Crystal record: LaPt2Al (R-3m)

LaPt2Al was modelled from LaNi2Ga (R-3m) by replacing Ni by Pd, then replacing Ga by Al, then replacing Pd by Pt.

Our DFT code relaxed the cell in r2SCAN, with our DFT code's soft PAW datasets, plane waves to 500 eV, Gaussian smearing of 0.1 eV. That geometry also served for RPA@r2SCAN (VASP). A copy was also relaxed with the hybrid HSE06 (our DFT code) and PBEsol (our DFT code).

Computing times, on virtual CPUs of a shared AMD EPYC server
Method | k-points | One run
r2SCAN (our DFT code) | 10×10×10 | 38 s on 1 CPU
PBEsol (our DFT code) | 10×10×10 | 26 s on 1 CPU
mBEEF (VASP) | 10×10×10 | not given
rSCAN (VASP) | 10×10×10 | not given
HSE12s (our DFT code) | 8×8×8 | 38 s on 4 CPUs
HSE06 (our DFT code) | 8×8×8 | 36 s on 4 CPUs
RPA@r2SCAN (VASP) | n/a | not given
One run is the wall time to compute the 4-atom cell from scratch, at fixed geometry with those k-points, plus any analysis of its bands, orbitals and charges, which differs between methods. The RPA's time for a cell covers about twenty starts of its program, on the primitive cell and several k-meshes, which count as one run.

The RPA's numerical error is about 5 meV per atom in a crystal with a clear gap and 15 in one without, or at times three times that, so it doesn't resolve smaller differences. HSE06 tends to make a metal's bands too wide and its moments too large, so a GGA is often nearer to measurement. The density of states is a broadened average over interpolated bands, and can be 20% or more from the value at the Fermi level itself.

data_LaPt2Al
_symmetry_space_group_name_H-M 'R-3m'
_symmetry_Int_Tables_number 166
_cell_length_a 4.318
_cell_length_b 4.318
_cell_length_c 15.541
_cell_angle_alpha 90
_cell_angle_beta 90
_cell_angle_gamma 120
loop_
_atom_site_label
_atom_site_fract_x
_atom_site_fract_y
_atom_site_fract_z
Pt1 0 0 0.2093
Al1 0 0 0.5
La1 0 0 0

Property | r2SCAN | HSE06 | PBEsol | RPA@r2SCAN
Formation energy (eV/atom) | −1.206 | −1.256 | −1.072 | −1.082
Volume per atom (Å³) | 20.92 | 20.83 | 20.31 | n/a
Bulk modulus (GPa) | n/a | 108 | 112 | n/a
Density of states at E_F (states/eV per atom) | 0.54 | 0.44 | 0.50 | n/a
Shear modulus (GPa) | n/a | 37 | 38 | n/a
Debye temperature from elasticity (K) | n/a | 222 | 224 | n/a

It has no band gap in r2SCAN, and the states at the Fermi level are mainly La d and Al p. It has none in HSE12s or HSE06 either.

At 0 K, r2SCAN finds no imaginary vibration at the zone centre.